Relaxed structures: In

Films of In with (001) faces were cut to different thicknesses. Each has the bulk's composition, and bare surfaces. The in-plane lattice was held at the bulk's, and all atoms relaxed.

The (001) surface of In (I4/mmm), 6.7 Å film, relaxed in r2SCAN (VASP):
3
Lattice="3.3954 0 0 0 3.3954 0 0 0 17.4984" pbc="T T F"
In 1.698 1.698 6.502
In 0 0 8.749
In 1.698 1.698 10.996

The (001) surface of In (I4/mmm), 6.7 Å film, relaxed in PBEsol (GPAW):
3
Lattice="3.3597 0 0 0 3.3597 0 0 0 17.4984" pbc="T T F"
In 1.68 1.68 6.526
In 0 0 8.749
In 1.68 1.68 10.973

The (001) surface of In (I4/mmm), 11.2 Å film, relaxed in r2SCAN (VASP):
5
Lattice="3.3954 0 0 0 3.3954 0 0 0 21.9968" pbc="T T F"
In 1.698 1.698 6.355
In 0 0 8.648
In 1.698 1.698 10.998
In 0 0 13.348
In 1.698 1.698 15.642

The (001) surface of In (I4/mmm), 11.2 Å film, relaxed in PBEsol (GPAW):
5
Lattice="3.3597 0 0 0 3.3597 0 0 0 21.9968" pbc="T T F"
In 1.68 1.68 6.434
In 0 0 8.691
In 1.68 1.68 10.998
In 0 0 13.306
In 1.68 1.68 15.563

The (001) surface of In (I4/mmm), 15.7 Å film, relaxed in r2SCAN (VASP):
7
Lattice="3.3954 0 0 0 3.3954 0 0 0 26.4951" pbc="T T F"
In 1.698 1.698 6.487
In 0 0 8.732
In 1.698 1.698 10.953
In 0 0 13.248
In 1.698 1.698 15.542
In 0 0 17.763
In 1.698 1.698 20.008

The (001) surface of In (I4/mmm), 15.7 Å film, relaxed in PBEsol (GPAW):
7
Lattice="3.3597 0 0 0 3.3597 0 0 0 26.4951" pbc="T T F"
In 1.68 1.68 6.553
In 0 0 8.779
In 1.68 1.68 10.982
In 0 0 13.248
In 1.68 1.68 15.513
In 0 0 17.717
In 1.68 1.68 19.942

The (001) surface of In (I4/mmm), 20.2 Å film, relaxed in r2SCAN (VASP):
9
Lattice="3.3954 0 0 0 3.3954 0 0 0 30.9935" pbc="T T F"
In 1.698 1.698 6.381
In 0 0 8.658
In 1.698 1.698 10.914
In 0 0 13.239
In 1.698 1.698 15.497
In 0 0 17.755
In 1.698 1.698 20.079
In 0 0 22.335
In 1.698 1.698 24.613

The (001) surface of In (I4/mmm), 20.2 Å film, relaxed in PBEsol (GPAW):
9
Lattice="3.3597 0 0 0 3.3597 0 0 0 30.9935" pbc="T T F"
In 1.68 1.68 6.504
In 0 0 8.756
In 1.68 1.68 10.986
In 0 0 13.267
In 1.68 1.68 15.497
In 0 0 17.727
In 1.68 1.68 20.008
In 0 0 22.238
In 1.68 1.68 24.489
